Relaxed structures: Ni3PtSi4

In Ni3PtSi4, one Ni atom in 12 (site 2 of 3) was replaced by Co or Ag. All runs used one cell of 32 atoms, in which the atoms and the lattice relaxed.

Ni3PtSi4 (Pm), relaxed in r2SCAN+rVV10:
{"group": "Pm", "cell": {"a": 5.207, "b": 3.411, "c": 5.688, "beta": 90.23}, "sites": [["Ni", "1a", 0.4896, 0, 0.6904], ["Ni", "1a", 0.9959, 0, 0.8039], ["Ni", "1b", 0.5043, 0.5, 0.314], ["Pt", "1b", 0.004, 0.5, 0.1878], ["Si", "1a", 0.336, 0, 0.0744], ["Si", "1a", 0.8113, 0, 0.432], ["Si", "1b", 0.1869, 0.5, 0.5943], ["Si", "1b", 0.672, 0.5, 0.9032]]}

Co substituting for Ni (site 2 of 3) in Ni3PtSi4 (Pm), 1 in 12, relaxed in r2SCAN:
32
Lattice="-5.1989 0 5.6973 5.2264 0 5.7233 5.2126 6.8185 0.013" pbc="T T T"
Si 3.498 4.27 0.576
Ni 5.196 5.966 1.133
Ni 2.562 2.542 1.772
Si 0.983 0.855 2.321
Si -0.97 2.557 3.24
Si 4.211 5.966 3.235
Si 4.242 2.557 3.253
Ni -2.576 0.86 3.915
Ni 2.635 0.853 3.928
Ni 2.636 4.254 3.928
Pt 0.036 0.837 4.629
Pt 0.02 4.261 4.638
Pt 5.248 4.277 4.642
Si 1.758 2.557 5.295
Si 1.754 5.966 5.286
Si 6.99 5.966 5.328
Si -1.694 0.848 6.243
Si 3.512 0.844 6.286
Si 3.519 4.266 6.256
Ni -0.002 2.546 6.836
Ni 5.211 2.568 6.849
Ni 5.202 5.966 6.847
Ni 2.576 2.571 7.483
Ni 2.568 5.966 7.477
Co 7.792 5.966 7.477
Si 1.018 0.832 8.028
Si 0.996 4.259 8.031
Si 6.231 4.282 8.041
Si 4.237 5.966 8.969
Ni 2.648 4.261 9.639
Pt 0.034 0.853 10.348
Si 1.772 2.557 11.005

Co substituting for Ni (site 2 of 3) in Ni3PtSi4 (Pm), 1 in 12, relaxed in PBEsol:
32
Lattice="-5.1858 0 5.6543 5.2161 0 5.6827 5.2009 6.8212 0.0142" pbc="T T T"
Si 3.498 4.271 0.595
Ni 5.178 5.969 1.115
Ni 2.544 2.545 1.77
Si 0.976 0.856 2.291
Si -0.97 2.558 3.227
Si 4.231 2.558 3.241
Si 4.199 5.969 3.223
Ni -2.562 0.862 3.876
Ni 2.637 0.853 3.888
Ni 2.639 4.254 3.89
Pt 0.045 0.836 4.605
Pt 0.03 4.262 4.613
Pt 5.246 4.28 4.619
Si 1.759 2.556 5.242
Si 1.757 5.969 5.231
Si 6.98 5.969 5.277
Si -1.684 0.849 6.219
Si 3.517 4.267 6.233
Si 3.513 0.845 6.263
Ni -0.009 2.546 6.774
Ni 5.191 2.569 6.789
Ni 5.181 5.969 6.787
Ni 2.56 2.571 7.438
Ni 2.553 5.969 7.432
Co 7.767 5.969 7.432
Si 1.014 0.831 7.956
Si 0.991 4.26 7.959
Si 6.215 4.285 7.97
Si 4.228 5.969 8.915
Ni 2.652 4.263 9.556
Pt 0.045 0.854 10.282
Si 1.774 2.56 10.91

Co substituting for Ni (site 2 of 3) in Ni3PtSi4 (Pm), 1 in 12, relaxed in r2SCAN+rVV10:
32
Lattice="-5.1874 0 5.6799 5.2158 0 5.7068 5.2016 6.8049 0.0134" pbc="T T T"
Si 3.49 4.261 0.578
Ni 5.183 5.954 1.127
Ni 2.554 2.538 1.771
Si 0.978 0.853 2.312
Si -0.967 2.551 3.232
Si 4.235 2.552 3.245
Si 4.202 5.954 3.226
Ni -2.569 0.86 3.901
Ni 2.631 0.852 3.914
Ni 2.633 4.244 3.915
Pt 0.038 0.834 4.618
Pt 0.023 4.253 4.626
Pt 5.24 4.27 4.631
Si 1.757 2.551 5.277
Si 1.755 5.954 5.268
Si 6.979 5.954 5.311
Si -1.691 0.846 6.228
Si 3.511 4.257 6.242
Si 3.504 0.843 6.271
Ni -0.003 2.541 6.812
Ni 5.198 2.563 6.826
Ni 5.19 5.954 6.824
Ni 2.568 2.566 7.464
Ni 2.56 5.954 7.459
Co 7.774 5.954 7.459
Si 1.014 0.83 8.002
Si 0.993 4.25 8.005
Si 6.216 4.273 8.016
Si 4.229 5.954 8.943
Ni 2.645 4.252 9.607
Pt 0.037 0.85 10.32
Si 1.771 2.552 10.971

Ag substituting for Ni (site 2 of 3) in Ni3PtSi4 (Pm), 1 in 12, relaxed in r2SCAN:
32
Lattice="-5.2564 0 5.7431 5.2658 0 5.7524 5.2611 6.8984 0.0046" pbc="T T T"
Si 3.549 4.213 0.455
Ni 5.276 6.036 1.15
Ni 2.572 2.599 1.777
Si 1.006 0.863 2.329
Si -1.013 2.571 3.258
Si 4.248 2.603 3.263
Si 4.412 6.036 3.366
Ni 2.658 0.879 3.934
Ni -2.611 0.879 3.985
Ni 2.65 4.294 3.99
Pt 0.024 0.909 4.686
Pt 0.038 4.312 4.653
Pt 5.285 4.265 4.691
Si 6.978 6.036 5.209
Si 1.767 2.596 5.333
Si 1.772 6.036 5.332
Si 3.554 0.96 6.203
Si -1.717 0.868 6.307
Si 3.544 4.306 6.312
Ni -0.018 2.621 6.873
Ni 5.243 2.552 6.877
Ni 5.245 6.036 6.888
Ni 2.576 2.574 7.525
Ni 2.604 6.036 7.524
Ag 7.849 6.036 7.595
Si 0.903 0.953 8.116
Si 6.164 4.221 8.121
Si 1.011 4.311 8.077
Si 4.285 6.036 9.012
Ni 2.662 4.295 9.682
Pt 0.043 0.861 10.401
Si 1.772 2.577 11.081

Ag substituting for Ni (site 2 of 3) in Ni3PtSi4 (Pm), 1 in 12, relaxed in PBEsol:
32
Lattice="-5.2397 0 5.6964 5.252 0 5.7082 5.2459 6.8979 0.0059" pbc="T T T"
Si 3.543 4.219 0.475
Ni 5.241 6.036 1.129
Ni 2.554 2.599 1.773
Si 0.996 0.862 2.298
Si -1.01 2.571 3.244
Si 4.235 2.602 3.25
Si 4.387 6.036 3.354
Ni -2.592 0.877 3.94
Ni 2.66 0.881 3.891
Ni 2.654 4.296 3.946
Pt 0.05 4.314 4.625
Pt 0.035 0.91 4.66
Pt 5.281 4.264 4.666
Si 6.967 6.036 5.15
Si 1.77 2.597 5.276
Si 1.774 6.036 5.28
Si 3.549 0.955 6.177
Si -1.705 0.867 6.281
Si 3.541 4.307 6.287
Ni -0.025 2.621 6.807
Ni 5.221 2.553 6.813
Ni 5.225 6.036 6.821
Ni 2.56 2.575 7.475
Ni 2.582 6.036 7.478
Ag 7.814 6.036 7.542
Si 0.903 0.952 8.037
Si 6.149 4.221 8.043
Si 1.002 4.312 8
Si 4.271 6.036 8.952
Ni 2.666 4.293 9.594
Pt 0.056 0.859 10.328
Si 1.776 2.576 10.978

Ag substituting for Ni (site 2 of 3) in Ni3PtSi4 (Pm), 1 in 12, relaxed in r2SCAN+rVV10:
32
Lattice="-5.2452 0 5.7248 5.2557 0 5.735 5.2505 6.8818 0.0051" pbc="T T T"
Si 3.541 4.206 0.458
Ni 5.26 6.022 1.143
Ni 2.564 2.594 1.775
Si 1.001 0.861 2.32
Si -1.01 2.564 3.248
Si 4.241 2.597 3.253
Si 4.402 6.022 3.357
Ni 2.655 0.877 3.919
Ni -2.603 0.876 3.969
Ni 2.647 4.286 3.974
Pt 0.04 4.302 4.641
Pt 0.027 0.907 4.674
Pt 5.277 4.254 4.68
Si 6.969 6.022 5.192
Si 1.768 2.59 5.314
Si 1.772 6.022 5.315
Si 3.546 0.956 6.187
Si -1.714 0.866 6.291
Si 3.536 4.296 6.296
Ni -0.019 2.615 6.848
Ni 5.231 2.546 6.853
Ni 5.234 6.022 6.863
Ni 2.569 2.567 7.505
Ni 2.596 6.022 7.505
Ag 7.83 6.022 7.576
Si 0.901 0.951 8.089
Si 6.151 4.211 8.094
Si 1.006 4.301 8.05
Si 4.278 6.022 8.984
Ni 2.66 4.284 9.648
Pt 0.046 0.859 10.371
Si 1.773 2.571 11.044
